Tetragonal H4InNF4 from first principles

This crystal was modelled from H4GaNF4 (I4/mcm) by replacing Ga by In.

Method
PBE+D3(BJ): plane-wave DFT (VASP), gave the structure
PBE0: hybrid DFT (VASP), at the PBE+D3(BJ) geometry
PET-MAD-S 1.6+D3(BJ): machine-learned potential, relaxed for itself

Computing times, on virtual CPUs of a shared server
Method | k-points | One run
PBE+D3(BJ) (VASP) | 4×4×4 | 3.9 min on 1 CPU
r2SCAN+rVV10 (VASP) | 4×4×4 | 26 min on 4 CPUs
PBE0 (VASP) | 2×2×2 | 4 min on 2 CPUs
PET-MAD-S 1.6+D3(BJ) | n/a | 1.3 s on 1 CPU
One run is the wall time to compute the 20-atom cell from scratch, at fixed geometry with those k-points, plus any analysis of its bands, orbitals and charges, which differs between methods.

A machine-learned potential finds that this structure, once disturbed, distorts and gains at least 41 meV per atom.

Structure
The crystal is tetragonal (I4/mcm). Its primitive cell in fractional coordinates:
a, b, c = 5.669, 5.669, 7.857 Å; α, β, γ = 111.15°, 111.15°, 90°
H 0.8989 0.3989 0.5885
H 0.1011 0.6011 0.4115
H 0.3104 0.8104 0.4115
H 0.8104 0.1011 0.4115
H 0.6011 0.3104 0.4115
H 0.3989 0.6896 0.5885
H 0.1896 0.8989 0.5885
H 0.6896 0.1896 0.5885
N 0.75 0.25 0.5
N 0.25 0.75 0.5
F 0.3327 0.1673 0
F 0.1519 0.1519 0.3039
F 0.6519 0.6519 0.3039
F 0.8481 0.8481 0.6961
F 0.8327 0.3327 0
F 0.1673 0.6673 0
F 0.6673 0.8327 0
F 0.3481 0.3481 0.6961
In 0.5 0.5 0
In 0 0 0

Stability
At 0 K, PET-MAD-S 1.6+D3(BJ) finds it unstable, with imaginary vibration at the zone centre (down to 448i cm⁻¹).

Properties
Method | Band gap (eV) | Formation energy (eV/atom) | Volume per atom (Å³) | Harmonic-mean electron mass (m_e)
PBE+D3(BJ) | 4.06 | −1.554 | 10.86 | 0.545
PBE0 | 6.75 | n/a | n/a | n/a
PET-MAD-S 1.6+D3(BJ) | n/a | −1.671 | 10.39 | n/a

In PBE+D3(BJ) the gap is direct; the valence edge is mainly F p.